La4Zr3O12 (R-3)

The starting structure is that of La4Ti3O12 (R-3), with Ti replaced by Zr.

How was it computed?
The geometry is from PBEsol (VASP, 520 eV cutoff) under symmetry constraints. Single-point runs followed with SCAN (VASP). Values from the machine-learned potential MACE-MPA-0 follow a separate relaxation.

Computing times, on virtual CPUs of a shared server
Method | k-points | One run
PBEsol (VASP) | 4×4×4 | 2.5 min on 16 CPUs
SCAN (VASP) | 4×4×4 | 16 min on 4 CPUs
MACE-MPA-0 | n/a | 1.1 s on 1 CPU
One run is the wall time to compute the 19-atom cell from scratch, at fixed geometry with those k-points, plus any analysis of its bands, orbitals and charges, which differs between methods.

A review of the runs doubts the harmonic-mean electron mass from PBEsol (VASP), as the result may have an error that comes from the set-up or the analysis.

Where are the atoms?
The crystal is trigonal (R-3). Its primitive cell in POSCAR format:
La4Zr3O12
1.0
2.9025 -5.0273 0
5.8051 0 0
-2.9025 -1.6758 8.7966
O Zr La
12 3 4
Direct
0.8983 0.6427 0.3704
0.2723 0.8294 0.3704
0.459 0.2686 0.3704
0.1017 0.3573 0.6296
0.7277 0.1706 0.6296
0.541 0.7314 0.6296
0.7047 0.9988 0.8732
0.7035 0.4222 0.1268
0.8744 0.8303 0.1268
0.2953 0.0012 0.1268
0.2965 0.5778 0.8732
0.1256 0.1697 0.8732
0 0 0
0.5752 0.8496 0.2744
0.4248 0.1504 0.7256
0.8611 0.2779 0.4168
0.1389 0.7221 0.5832
0.7177 0.5646 0.8469
0.2823 0.4354 0.1531

What does the calculation predict?
Band gap (eV): PBEsol gives 3.94, SCAN gives 4.48
Formation energy (eV/atom): PBEsol gives −3.571, MACE-MPA-0 gives −3.583
Volume per atom (Å³): PBEsol gives 13.51, MACE-MPA-0 gives 14.11
Bulk modulus (GPa): MACE-MPA-0 gives 136
Harmonic-mean electron mass (m_e): SCAN gives 1.880

In PBEsol the gap is direct; the valence edge is mainly O p; the conduction edge is mainly Zr d.

What is known of its stability?
At 0 K, MACE-MPA-0 finds no imaginary vibration in a supercell of 76 atoms.